Relaxed structures: CsW2O6

In CsW2O6, every O atom was replaced by C, N or S. Each began in the structure of CsW2O6, and the atoms and the lattice relaxed within its symmetry.

CsW2C6 (Fd-3m), held on the lattice of CsW2O6, relaxed in PBE (VASP):
{"group": "Fd-3m", "origin": 2, "cell": {"a": 10.445}, "sites": [["C", "48f", 0.0708, 0.375, 0.875], ["Cs", "8a", 0.125, 0.125, 0.125], ["W", "16d", 0, 0, 0.5]]}
